Relaxed structures: NbZrTi2Si8

In NbZrTi2Si8, every Ti atom was replaced by Ge, Mo or Ta. Each began in the structure of NbZrTi2Si8, and the atoms and the lattice relaxed within its symmetry.

NbZrGe2Si8 (Amm2), unstable to distortion according to a learned potential, relaxed in PBEsol:
{"group": "Amm2", "cell": {"a": 7.195, "b": 3.512, "c": 15.886}, "sites": [["Ge", "4c", 0.2491, 0, 0.8709], ["Nb", "2b", 0.5, 0, 0.1179], ["Si", "2a", 0, 0, 0.4644], ["Si", "2a", 0, 0, 0.7472], ["Si", "2b", 0.5, 0, 0.4602], ["Si", "2b", 0.5, 0, 0.7424], ["Si", "4c", 0.2529, 0, 0.2452], ["Si", "4c", 0.2596, 0, 0.5598], ["Zr", "2a", 0, 0, 0.1162]]}

NbZrMo2Si8 (Amm2), unstable to distortion according to a learned potential, relaxed in PBEsol:
{"group": "Amm2", "cell": {"a": 7.74, "b": 3.424, "c": 13.257}, "sites": [["Mo", "4c", 0.2829, 0, 0.1027], ["Nb", "2b", 0.5, 0, 0.8986], ["Si", "2a", 0, 0, 0.2197], ["Si", "2a", 0, 0, 0.5739], ["Si", "2b", 0.5, 0, 0.25], ["Si", "2b", 0.5, 0, 0.5611], ["Si", "4c", 0.2503, 0, 0.4504], ["Si", "4c", 0.2544, 0, 0.7488], ["Zr", "2a", 0, 0, 0.8928]]}

NbZrTa2Si8 (Amm2), relaxed in PBEsol:
{"group": "Amm2", "cell": {"a": 7.173, "b": 3.573, "c": 14.118}, "sites": [["Nb", "2b", 0.5, 0, 0.8901], ["Si", "2a", 0, 0, 0.2463], ["Si", "2a", 0, 0, 0.5582], ["Si", "2b", 0.5, 0, 0.2498], ["Si", "2b", 0.5, 0, 0.5609], ["Si", "4c", 0.2512, 0, 0.7482], ["Si", "4c", 0.2569, 0, 0.4443], ["Ta", "4c", 0.2536, 0, 0.1075], ["Zr", "2a", 0, 0, 0.8948]]}
